Relaxed structures: In2GeSTe2

In In2GeSTe2, one S atom in 5 was replaced by O, As or Br. All runs used one cell of 30 atoms, in which the atoms and the lattice relaxed.

In2GeSTe2 (I4mm), relaxed in PBEsol (our DFT code):
{"group": "I4mm", "cell": {"a": 4.183, "c": 17.651}, "sites": [["Ge", "2a", 0, 0, 0.0161], ["In", "2a", 0, 0, 0.3162], ["In", "2a", 0, 0, 0.6661], ["S", "2a", 0, 0, 0.1624], ["Te", "2a", 0, 0, 0.4993], ["Te", "2a", 0, 0, 0.8399]]}

In2GeSTe2 (I4mm), relaxed in HSE12s (our DFT code):
{"group": "I4mm", "cell": {"a": 4.234, "c": 17.784}, "sites": [["Ge", "2a", 0, 0, 0.0192], ["In", "2a", 0, 0, 0.3193], ["In", "2a", 0, 0, 0.6655], ["S", "2a", 0, 0, 0.1604], ["Te", "2a", 0, 0, 0.5005], ["Te", "2a", 0, 0, 0.8351]]}

In2GeSTe2 (I4mm), relaxed in HSE06 (our DFT code):
{"group": "I4mm", "cell": {"a": 4.233, "c": 17.803}, "sites": [["Ge", "2a", 0, 0, 0.0185], ["In", "2a", 0, 0, 0.3181], ["In", "2a", 0, 0, 0.6656], ["S", "2a", 0, 0, 0.1611], ["Te", "2a", 0, 0, 0.5002], ["Te", "2a", 0, 0, 0.8366]]}

In2GeSTe2 (I4mm), relaxed in LDA (SIESTA):
{"group": "I4mm", "cell": {"a": 4.178, "c": 17.608}, "sites": [["Ge", "2a", 0, 0, 0.0149], ["In", "2a", 0, 0, 0.3174], ["In", "2a", 0, 0, 0.6662], ["S", "2a", 0, 0, 0.1633], ["Te", "2a", 0, 0, 0.4991], ["Te", "2a", 0, 0, 0.8391]]}

O substituting for S in In2GeSTe2 (I4mm), 1 in 5, relaxed in PBEsol (our DFT code):
{"group": "I4", "cell": {"a": 9.313, "c": 17.699}, "sites": [["Ge", "2a", 0, 0, 0.7717], ["Ge", "8c", 0.0952, 0.3029, 0.2886], ["In", "2a", 0, 0, 0.1318], ["In", "2a", 0, 0, 0.5467], ["In", "8c", 0.092, 0.3052, 0.979], ["In", "8c", 0.1116, 0.3044, 0.6318], ["O", "2a", 0, 0, 0.6714], ["S", "8c", 0.0907, 0.2873, 0.1288], ["Te", "2a", 0, 0, 0.2938], ["Te", "2a", 0, 0, 0.9652], ["Te", "8c", 0.098, 0.2901, 0.4527], ["Te", "8c", 0.0992, 0.3027, 0.799]]}

O substituting for S in In2GeSTe2 (I4mm), 1 in 5, relaxed in HSE06 (our DFT code):
{"group": "I4", "cell": {"a": 9.387, "c": 18.381}, "sites": [["Ge", "2a", 0, 0, 0.7886], ["Ge", "8c", 0.095, 0.3042, 0.2963], ["In", "2a", 0, 0, 0.1256], ["In", "2a", 0, 0, 0.5808], ["In", "8c", 0.0884, 0.308, 0.9745], ["In", "8c", 0.128, 0.2974, 0.6329], ["O", "2a", 0, 0, 0.6949], ["S", "8c", 0.0779, 0.2846, 0.1169], ["Te", "2a", 0, 0, 0.2825], ["Te", "2a", 0, 0, 0.966], ["Te", "8c", 0.0973, 0.2908, 0.4483], ["Te", "8c", 0.1015, 0.3049, 0.7965]]}

As substituting for S in In2GeSTe2 (I4mm), 1 in 5, relaxed in PBEsol (our DFT code):
{"group": "I4", "cell": {"a": 9.35, "c": 17.74}, "sites": [["As", "2a", 0, 0, 0.0349], ["Ge", "2a", 0, 0, 0.1875], ["Ge", "8c", 0.0987, 0.3016, 0.6831], ["In", "2a", 0, 0, 0.5334], ["In", "2a", 0, 0, 0.8783], ["In", "8c", 0.0845, 0.2975, 0.0342], ["In", "8c", 0.1004, 0.2998, 0.384], ["S", "8c", 0.088, 0.3096, 0.5383], ["Te", "2a", 0, 0, 0.3596], ["Te", "2a", 0, 0, 0.7019], ["Te", "8c", 0.1011, 0.3015, 0.8609], ["Te", "8c", 0.1041, 0.298, 0.2006]]}

Br substituting for S in In2GeSTe2 (I4mm), 1 in 5, relaxed in PBEsol (our DFT code):
{"group": "I4", "cell": {"a": 9.431, "c": 17.764}, "sites": [["Br", "2a", 0, 0, 0.6316], ["Ge", "2a", 0, 0, 0.7977], ["Ge", "8c", 0.1028, 0.3011, 0.2852], ["In", "2a", 0, 0, 0.1318], ["In", "2a", 0, 0, 0.4673], ["In", "8c", 0.1021, 0.3005, 0.9832], ["In", "8c", 0.1087, 0.3224, 0.6345], ["S", "8c", 0.1046, 0.305, 0.1386], ["Te", "2a", 0, 0, 0.2984], ["Te", "2a", 0, 0, 0.9577], ["Te", "8c", 0.1006, 0.301, 0.4615], ["Te", "8c", 0.1009, 0.299, 0.8009]]}

Br substituting for S in In2GeSTe2 (I4mm), 1 in 5, relaxed in HSE12s (our DFT code):
{"group": "I4", "cell": {"a": 9.761, "c": 18.23}, "sites": [["Br", "2a", 0, 0, 0.636], ["Ge", "2a", 0, 0, 0.8016], ["Ge", "8c", 0.0846, 0.3062, 0.2808], ["In", "2a", 0, 0, 0.1298], ["In", "2a", 0, 0, 0.4671], ["In", "8c", 0.0718, 0.3266, 0.6372], ["In", "8c", 0.0963, 0.3044, 0.9607], ["S", "8c", 0.0776, 0.319, 0.1494], ["Te", "2a", 0, 0, 0.3003], ["Te", "2a", 0, 0, 0.9518], ["Te", "8c", 0.1024, 0.2952, 0.7926], ["Te", "8c", 0.1033, 0.2916, 0.4826]]}

Br substituting for S in In2GeSTe2 (I4mm), 1 in 5, relaxed in LDA (SIESTA):
{"group": "I4", "cell": {"a": 9.412, "c": 17.714}, "sites": [["Br", "2a", 0, 0, 0.6325], ["Ge", "2a", 0, 0, 0.7981], ["Ge", "8c", 0.1025, 0.301, 0.2866], ["In", "2a", 0, 0, 0.1323], ["In", "2a", 0, 0, 0.4674], ["In", "8c", 0.1018, 0.3006, 0.9818], ["In", "8c", 0.1082, 0.321, 0.6342], ["S", "8c", 0.1043, 0.3043, 0.1373], ["Te", "2a", 0, 0, 0.2987], ["Te", "2a", 0, 0, 0.9596], ["Te", "8c", 0.1005, 0.3006, 0.462], ["Te", "8c", 0.1006, 0.2994, 0.801]]}
